Computed properties of Sc2TaNbSe8 (C2)

This crystal was built from LuNbO4 (C2/c) by replacing O by Se, then replacing 50% of the Nb by Ta in an ordered pattern, then replacing Lu by Sc.

Our DFT code relaxed the cell in r2SCAN, with our DFT code's soft PAW datasets, plane waves to 500 eV, Gaussian smearing of 0.1 eV. That geometry also served for rev-vdW-DF2 (VASP). A copy was also relaxed with PBEsol (our DFT code) and the machine-learned potential PET-OMAD-S.

Computing times, on virtual CPUs of a shared AMD EPYC server
Method | k-points | One run
r2SCAN (our DFT code) | 5×5×6 | 4.1 min on 1 CPU
PBEsol (our DFT code) | 5×5×6 | 2.2 min on 1 CPU
rev-vdW-DF2 (VASP) | 5×5×6 | not given
HSE06 (our DFT code) | 5×5×6 | 2.4 min on 16 CPUs
PET-OMAD-S | n/a | under 1 s on 1 CPU
One run is the wall time to compute the 12-atom cell from scratch, at fixed geometry with those k-points, plus any analysis of its bands, orbitals and charges, which differs between methods.

The density of states is a broadened average over interpolated bands, and can be 20% or more from the value at the Fermi level itself.

data_Sc2TaNbSe8
_symmetry_space_group_name_H-M 'C2'
_symmetry_Int_Tables_number 5
_cell_length_a 7.927
_cell_length_b 13.822
_cell_length_c 6.34
_cell_angle_alpha 90
_cell_angle_beta 126.73
_cell_angle_gamma 90
loop_
_atom_site_label
_atom_site_fract_x
_atom_site_fract_y
_atom_site_fract_z
Se1 0.1324 0.2901 0.8637
Se2 0.3665 0.2095 0.633
Se3 0.2319 0.0354 0.0037
Se4 0.2669 0.4656 0.4973
Ta1 0 0.5825 0.5
Nb1 0 0.4159 0
Sc1 0 0.1304 0.5
Sc2 0 0.8701 0

Formation energy (eV/atom): r2SCAN gives −1.146, PBEsol gives −0.989, PET-OMAD-S gives −0.990
Volume per atom (Å³): r2SCAN gives 23.20, PBEsol gives 22.19, PET-OMAD-S gives 22.09
Bulk modulus (GPa): PBEsol gives 72, PET-OMAD-S gives 69
Density of states within 0.4 eV of E_F (states/eV per atom): r2SCAN gives 0.08, PBEsol gives 0.19, rev-vdW-DF2 gives 0.15
Shear modulus (GPa): PBEsol gives 31, PET-OMAD-S gives 31
Debye temperature from elasticity (K): PBEsol gives 264, PET-OMAD-S gives 263

It has no band gap in r2SCAN, and the states at the Fermi level are mainly Se p and Nb d.

At 0 K, r2SCAN finds no imaginary vibration at the zone centre.